Crystal record: Cr2Fe5 (I4/mmm)

The starting structure is a calculated one from the Alexandria database (agm005531858).

The geometry is from r2SCAN (our DFT code, 500 eV cutoff) under symmetry constraints. Values from PBEsol (our DFT code) and the machine-learned potential PET-OMat-S follow a separate relaxation.

Computing times, on virtual CPUs of a shared AMD EPYC server
Method | k-points | One run
r2SCAN (our DFT code) | 14×14×14 | 2.7 min on 2 CPUs
r2SCAN (VASP) | 14×14×14 | not given
PBEsol (our DFT code) | 14×14×14 | 86 s on 2 CPUs
r2SCAN (our DFT code, second run) | 14×14×14 | 87 s on 2 CPUs
r2SCAN-L (VASP) | 14×14×14 | not given
v2-sregTM (VASP) | 14×14×14 | not given
PET-OMat-S | n/a | under 1 s on 1 CPU
PBEsol+DMFT (w2dynamics) | 12×12×12 | not given
One run is the wall time to compute the 7-atom cell from scratch, at fixed geometry with those k-points, plus any analysis of its bands, orbitals and charges, which differs between methods. DMFT's k-points and times are for primitive cells, which can have fewer atoms, and one run covers its bands and all the iterations of its loop.

r2SCAN tends to overstate a metal's moments. Bulk Cr2Fe5 was computed with parallel spins. At its relaxed geometry under PBEsol, the lower of two antiparallel starts ends within 15 meV per magnetic atom, so the true order is left open.

The crystal is tetragonal (I4/mmm). Its primitive cell in JSON:
{"lattice_angstrom": [[0.0, -2.8496, 0.0], [-2.8496, 0.0, 0.0], [1.4248, -1.4248, -9.935]], "species": ["Cr", "Cr", "Fe", "Fe", "Fe", "Fe", "Fe"], "fractional": [[0.2832, 0.7168, 0.4337], [0.7168, 0.2832, 0.5663], [0.0, 0.0, 0.0], [0.1437, 0.8563, 0.7126], [0.8563, 0.1437, 0.2874], [0.4278, 0.5722, 0.1444], [0.5722, 0.4278, 0.8556]]}

Formation energy (eV/atom): r2SCAN gives 0.141, PBEsol gives 0.038, PET-OMat-S gives 0.044
Spin moment per atom (μB): r2SCAN gives 1.66, PBEsol gives 1.43
Volume per atom (Å³): r2SCAN gives 11.53, PBEsol gives 10.93, PET-OMat-S gives 11.42
Bulk modulus (GPa): PET-OMat-S gives 156

It has no band gap in r2SCAN, and the states at the Fermi level are mainly Fe d and Cr d. Dynamical mean-field theory (PBEsol+DMFT in w2dynamics; U = 4.5 eV and J = 0.7 eV on Cr d; U = 6.6 eV and J = 0.82 eV on Fe d) describes the paramagnet at 600 K. Such results depend on U and J. The paramagnet is a bad metal, in which d electrons of Fe scatter too strongly to form quasiparticles, so it has no mass enhancement. It has unscreened d moments of up to 1.9 μB.

At 0 K, PBEsol finds it unstable, with imaginary vibration at the zone centre (down to 71i cm⁻¹). In r2SCAN it is unstable against its elements.